Crystal record: KAsSe3 (Immm)

KAsSe3 was built from CsPS3 (Immm) by replacing P by As, then replacing Cs by K, then replacing S by Se.

VASP relaxed the cell in r2SCAN, with PBE PAW potentials (K_sv, As, Se), a 520 eV cutoff, Gaussian smearing of 0.1 eV. That geometry also served for the hybrid HSE06 (VASP). A copy was also relaxed with PBEsol (GPAW) and the machine-learned potential MACE-MPA-0.

Computing times, on virtual CPUs of a shared Intel Xeon server
Method | k-points | One run
r2SCAN (VASP) | 6×6×6 | not given
PBEsol (GPAW) | 6×6×6 | 4.4 min on 6 CPUs
mBEEF (VASP) | 6×6×6 | not given
B3LYP (VASP) | 3×3×3 | not given
HSE06 (VASP) | 3×3×3 | not given
MACE-MPA-0 | n/a | under 1 s on 1 CPU
One run is the wall time to compute the 10-atom cell from scratch, at fixed geometry with those k-points, plus any analysis of its bands, orbitals and charges, which differs between methods.

A machine-learned potential finds that this structure, once disturbed, distorts and gains at least 45 meV per atom.

The crystal is orthorhombic, Immm (No. 71), with a = 7.378 Å, b = 8.640 Å, c = 9.919 Å. Its sites are As 4i (0, 0, 0.334); Se 4h (0, 0.206, 1/2), 8m (0.261, 0, 0.217); K 4g (0, 0.249, 0).

At 0 K, MACE-MPA-0 finds a vibration that is very soft or unstable.

Method | Band gap (eV) | Formation energy (eV/atom) | Volume per atom (Å³) | Harmonic-mean electron mass (m_e)
r2SCAN | 0.51 | −0.496 | 31.62 | 0.450
HSE06 | 1.12 | n/a | n/a | n/a
PBEsol | 0.00 | −0.353 | 29.04 | n/a
MACE-MPA-0 | n/a | −0.432 | 32.66 | n/a

In r2SCAN the gap is nearly direct; the valence edge is mainly Se p; the conduction edge is mainly Se p and As s. The hybrid B3LYP in the program VASP disagrees on the band gap, giving 1.43 eV.